Relaxed structures: Sn2SSe3

In a sheet of Sn2SSe3, a fraction x of the Sn atoms was replaced by Ge. Every composition used one cell of 12 atoms with 4 of these sites, and the atoms and the in-plane lattice relaxed.

A sheet of Sn3GeS2Se6, relaxed in PBEsol (VASP):
12
Lattice="6.4194 3.7124 0 -6.4194 3.7124 0 0 0 16.1862" pbc="T T F"
Se -1.013 1.772 6.526
Se -1.013 5.653 6.526
S 2.134 3.712 6.641
S -4.394 3.712 6.69
Sn 3.197 1.859 8.088
Ge -6.395 3.712 8.106
Sn 0.008 3.712 8.092
Sn 3.197 5.566 8.088
Se 1.023 1.781 9.666
Se -2.144 3.712 9.693
Se 4.376 3.712 9.651
Se 1.023 5.644 9.666

A sheet of SnGe3S2Se6, relaxed in PBEsol (VASP):
12
Lattice="6.2189 3.5891 0 -6.2189 3.5891 0 0 0 16.0901" pbc="T T F"
Se -0.933 1.795 6.493
Se -1.028 5.384 6.539
S 2.016 3.496 6.659
S -4.203 3.682 6.659
Sn 3.103 5.384 8.016
Ge 3.083 1.795 8.053
Ge -6.2 3.588 8.053
Ge 0.019 3.59 8.053
Se 1.029 1.795 9.574
Se 4.182 3.519 9.579
Se -2.037 3.659 9.579
Se 0.969 5.384 9.59

A sheet of Ge2SSe3, relaxed in PBEsol (VASP):
12
Lattice="6.1162 3.5136 0 -6.1162 3.5136 0 0 0 16.042" pbc="T T F"
Se -1.017 1.757 6.499
Se -1.017 5.27 6.499
S -4.095 3.514 6.659
S 2.021 3.514 6.659
Ge 3.038 1.757 8.011
Ge -6.097 3.514 8.027
Ge 0.02 3.514 8.027
Ge 3.038 5.27 8.011
Se -2.037 3.514 9.531
Se 4.079 3.514 9.531
Se 1.034 1.757 9.551
Se 1.034 5.27 9.551
